Relaxed structures: Ba2ScTaO6

In Ba2ScTaO6, one O atom in 18 (next to 2 Ta) was replaced by N, P or Cl. All runs used one cell of 30 atoms, in which the atoms and the lattice relaxed.

N substituting for O (next to 2 Ta) in Ba2ScTaO6 (Amm2), 1 in 18, spin-polarized, relaxed in PBE (VASP):
30
Lattice="-5.8898 0.0002 -0.0118 0.0169 0 -8.3908 2.9451 -8.826 0.0059" pbc="T T T"
O 0.087 -8.82 -8.286
O -2.868 -5.866 -8.295
O 0.093 -2.94 -8.293
Ta -0.084 -8.796 -6.318
N -1.427 -7.351 -6.32
O 1.537 -7.326 -6.314
Ta -2.951 -5.949 -6.323
O -4.367 -4.408 -6.326
O -1.413 -4.366 -6.32
Ta -0.023 -2.968 -6.317
O -4.303 -1.484 -6.326
O -1.33 -1.481 -6.32
O -2.876 -5.866 -4.351
O 0.079 -8.82 -4.348
O 0.085 -2.94 -4.342
Ba 0.032 -5.872 -4.095
Ba -2.927 -2.948 -4.117
Ba 0 -0.027 -4.095
O -1.433 -7.358 -2.125
O 1.513 -7.353 -2.119
Sc -2.904 -5.885 -2.128
O -4.369 -4.414 -2.131
O -1.426 -4.415 -2.125
Sc 0.039 -2.945 -2.122
O -4.383 -1.463 -2.131
O -1.443 -1.477 -2.125
Sc -2.914 0 -2.128
Ba 0.024 -5.872 -0.149
Ba -2.935 -2.948 -0.139
Ba -0.008 -0.027 -0.149

P substituting for O (next to 2 Ta) in Ba2ScTaO6 (Amm2), 1 in 18, spin-polarized, relaxed in PBE (VASP):
30
Lattice="-6.0021 0.0869 -0.0121 0.0169 0 -8.4032 3.1313 -9.0713 0.0063" pbc="T T T"
O -2.974 -5.82 -8.298
O 0.125 -2.977 -8.292
O -2.79 -0.084 -8.304
P -1.279 -7.46 -6.329
O 1.671 -7.501 -6.323
Ta -3.183 -5.897 -6.333
O 1.377 -4.579 -6.324
O -1.566 -4.201 -6.33
Ta -0.023 -3.082 -6.327
O -4.122 -1.652 -6.335
O -1.113 -1.355 -6.329
Ta -2.814 -0.256 -6.332
O -2.982 -5.82 -4.367
O 0.117 -2.977 -4.361
O -2.798 -0.084 -4.361
Ba 0.116 -5.988 -3.963
Ba -2.953 -2.995 -4.021
Ba -5.976 0.037 -4.019
O -1.354 -7.498 -2.128
O 1.648 -7.539 -2.122
Sc -2.892 -5.967 -2.131
O -1.385 -4.502 -2.128
O -4.404 -4.428 -2.134
Sc 0.069 -2.995 -2.125
O -1.446 -1.512 -2.128
O -4.453 -1.421 -2.134
Sc -2.944 0.016 -2.131
Ba 0.109 -5.988 -0.286
Ba -5.983 0.037 -0.255
Ba -2.96 -2.995 -0.241

Cl substituting for O (next to 2 Ta) in Ba2ScTaO6 (Amm2), 1 in 18, spin-polarized, relaxed in PBE (VASP):
30
Lattice="-5.986 0.1549 -0.012 0.0169 0 -8.3822 3.2249 -9.0608 0.0065" pbc="T T T"
O -2.874 -5.839 -8.274
O 0.128 -2.996 -8.283
O -2.855 0.002 -8.274
O 1.737 -7.526 -6.307
Cl -1.256 -7.449 -6.313
Ta -3.058 -5.683 -6.317
O 1.478 -4.553 -6.308
O -1.518 -4.304 -6.314
Ta 0.126 -2.994 -6.311
O -4.219 -1.532 -6.319
O -1.228 -1.437 -6.313
Ta -2.677 -0.15 -6.316
O -2.882 -5.839 -4.36
O -2.863 0.002 -4.36
O 0.12 -2.996 -4.338
Ba 0.19 -5.957 -3.984
Ba -2.873 -2.918 -4.039
Ba -5.936 0.121 -3.996
O 1.728 -7.526 -2.116
O -1.264 -7.448 -2.122
Sc -2.816 -5.898 -2.125
O -1.329 -4.472 -2.122
O -4.335 -4.364 -2.129
Sc 0.116 -2.996 -2.12
O -1.419 -1.471 -2.123
O -4.425 -1.364 -2.129
Sc -2.938 0.062 -2.126
Ba 0.182 -5.957 -0.254
Ba -5.943 0.121 -0.267
Ba -2.88 -2.918 -0.212
